Relaxed structures: TiMoSi2

Films of TiMoSi2 with (100) faces were cut to different thicknesses. Each has the bulk's composition, and bare surfaces. Indices refer to the conventional cell of the ordered crystal (Pmn21). The in-plane lattice was held at the bulk's, and all atoms relaxed.

TiMoSi2 (Pmn21), relaxed in PBEsol (VASP):
{"group": "Pmn2_1", "cell": {"a": 3.935, "b": 5.995, "c": 4.822}, "sites": [["Mo", "2a", 0, 0.5725, 0.1427], ["Si", "2a", 0, 0.2186, 0.8506], ["Si", "2a", 0, 0.6948, 0.6489], ["Ti", "2a", 0, 0.0713, 0.3578]]}

The (100) surface of TiMoSi2 (Pmn21), 3.9 Å film, relaxed in PBEsol (VASP):
8
Lattice="5.9946 0 0 0 4.8215 0 0 0 14.9662" pbc="T T F"
Si 4.178 2.958 6.337
Si 1.296 4.289 6.43
Ti 0.544 1.84 6.73
Mo 3.529 0.556 6.783
Mo 2.466 2.966 8.183
Ti 5.45 4.251 8.237
Si 4.699 1.878 8.536
Si 1.817 0.547 8.629

The (100) surface of TiMoSi2 (Pmn21), 5.9 Å film, relaxed in PBEsol (VASP):
12
Lattice="5.9946 0 0 0 4.8215 0 0 0 16.9324" pbc="T T F"
Si 4.107 3.095 6.401
Si 1.377 4.13 6.418
Ti 0.504 1.77 6.701
Mo 3.493 0.625 6.882
Si 1.681 0.534 8.466
Si 4.785 1.923 8.466
Mo 2.46 2.943 8.466
Ti 5.426 4.29 8.466
Mo 3.493 0.625 10.05
Ti 0.504 1.77 10.231
Si 4.107 3.095 10.532
Si 1.377 4.13 10.514

The (100) surface of TiMoSi2 (Pmn21), 7.9 Å film, relaxed in PBEsol (VASP):
16
Lattice="5.9946 0 0 0 4.8215 0 0 0 18.8986" pbc="T T F"
Si 3.973 3.054 6.471
Si 1.448 4.059 6.504
Ti 0.425 1.728 6.617
Mo 3.512 0.623 6.957
Ti 5.491 4.231 8.419
Si 1.676 0.696 8.485
Si 4.85 1.854 8.508
Mo 2.521 3.04 8.683
Mo 3.474 0.63 10.216
Si 4.319 3.107 10.413
Si 1.145 4.264 10.39
Ti 0.504 1.82 10.479
Mo 2.483 3.034 11.941
Ti 5.569 4.139 12.281
Si 2.021 0.644 12.428
Si 4.547 1.649 12.395
